Tetragonal K4TaNb3N8 from first principles

K4TaNb3N8 was modelled from KTaN2 (I-42d) by replacing 75% of the Ta by Nb in an ordered pattern.

Structure relaxed by r2SCAN in the program VASP. Also run on that structure: the hybrid HSE06 (VASP). Relaxed separately: PBEsol (VASP).

Computing times, on virtual CPUs of a shared Intel Xeon server
Method | k-points | One run
r2SCAN (VASP) | 5×5×3 | 4.4 min on 2 CPUs
PBEsol (VASP) | 5×5×3 | 4.8 min on 1 CPU
HSE06 (VASP) | 3×3×2 | 5.4 min on 16 CPUs
One run is the wall time to compute the 16-atom cell from scratch, at fixed geometry with those k-points, plus any analysis of its bands, orbitals and charges, which differs between methods.

Optical values are for the mean permittivity over polarisations, from direct transitions, broadened by 0.1 eV or more, and lack excitons, local fields and phonons. They have a k-mesh of their own (8×8×4), which can leave them a few per cent off. For HSE06 they come from the transitions of r2SCAN, all moved by the difference between the direct gaps, which can jump by a few tenths of an eV where that gap changes its k-point or its bands. The onset of absorption is not the band gap. In tests on known crystals, it was typically 23% too low in PBEsol and 8% too low in r2SCAN, but 9% too high with the hybrid HSE06. In tests on transparent crystals, the index at 589 nm was typically 11% too high in PBEsol and 6% too high in r2SCAN, and 3 or 4% off with the hybrid HSE06.

Property | r2SCAN | HSE06 | PBEsol
Band gap (eV) | 2.60 | 3.26 | 2.26
Formation energy (eV/atom) | −1.072 | n/a | −0.922
Volume per atom (Å³) | 18.33 | n/a | 18.07
Onset of strong absorption (10 per μm), in eV | 2.91 | 3.53 | 2.58
Reflectance at 589 nm (%) | 21.5 | 18.3 | 25.7
Refractive index at 589 nm | 2.73 | 2.49 | 3.06

In r2SCAN the gap is indirect; the valence edge is mainly N p; the conduction edge is mainly Nb d.

At 0 K, the machine-learned potential PET-OMat-S finds no imaginary vibration in a supercell of 64 atoms.

The crystal is tetragonal (P-4). Its primitive cell in POSCAR format:
K4TaNb3N8
1.0
-5.8377 0 0
0 -5.8377 0
0 0 8.6045
N K Nb Ta
8 4 3 1
Direct
0.7498 0.8838 0.3752
0.2502 0.3837 0.8746
0.3837 0.7498 0.1254
0.8838 0.2502 0.6248
0.7498 0.6163 0.8746
0.2502 0.1162 0.3752
0.1162 0.7498 0.6248
0.6163 0.2502 0.1254
0 0.5 0.2515
0.5 0 0.7485
0 0 0
0.5 0.5 0.5
0.5 0 0.2502
0 0.5 0.7498
0 0 0.5
0.5 0.5 0

K has 4 N at 2.88 Å; Ta has 4 N at 1.94 Å; Nb has 4 N at 1.94 Å.